Computed properties of KLiNb2S6 (R32)

This crystal was modelled from KLiNb2O6 (R32; itself made from LiNbO3 by substitution) by replacing O by S.

The geometry is from PBEsol (VASP, 520 eV cutoff) under symmetry constraints. Single-point runs followed with the hybrid HSE06@PBE (GPAW) and TPSS (VASP). Values from the machine-learned potential MACE-MPA-0 follow a separate relaxation.

Computing times, on virtual CPUs of a shared server
Method | k-points | One run
PBEsol (VASP) | 4×4×4 | not given
TPSS (VASP) | 4×4×4 | not given
HSE06@PBE (GPAW) | 3×3×3 | 2.2 min on 4 CPUs
MACE-MPA-0 | n/a | under 1 s on 1 CPU
One run is the wall time to compute the 10-atom cell from scratch, at fixed geometry with those k-points, plus any analysis of its bands, orbitals and charges, which differs between methods.

A machine-learned potential finds that this structure, once disturbed, distorts and gains at least 73 meV per atom. The HSE06@PBE k-mesh misses a band edge, which was reached by a step of 0.27 eV along the PBEsol bands. The formation energy's elemental references include the S8 molecule. A review of the runs doubts the band gap from HSE06@PBE (GPAW), as the step to a band edge, which was taken from another method's bands, may not hold here.

Property | Method and value
Band gap (eV) | HSE06@PBE gives 0.03, TPSS gives 0.00
Formation energy (eV/atom) | PBEsol gives −0.938, MACE-MPA-0 gives −0.854
Volume per atom (Å³) | PBEsol gives 20.51, MACE-MPA-0 gives 21.56

At 0 K, MACE-MPA-0 finds it unstable, with imaginary vibration at the zone centre (down to 143i cm⁻¹).

data_KLiNb2S6
_symmetry_space_group_name_H-M 'R32'
_symmetry_Int_Tables_number 155
_cell_length_a 6.591
_cell_length_b 6.591
_cell_length_c 16.354
_cell_angle_alpha 90
_cell_angle_beta 90
_cell_angle_gamma 120
loop_
_atom_site_label
_atom_site_fract_x
_atom_site_fract_y
_atom_site_fract_z
Li1 0 0 0
S1 0 0.4504 0.5
S2 0 0.6236 0
K1 0 0 0.5
Nb1 0 0 0.2513

K has 3 S at 2.97 Å; Li has 3 S at 2.48 Å; Nb has 6 S at 2.38 to 2.47 Å.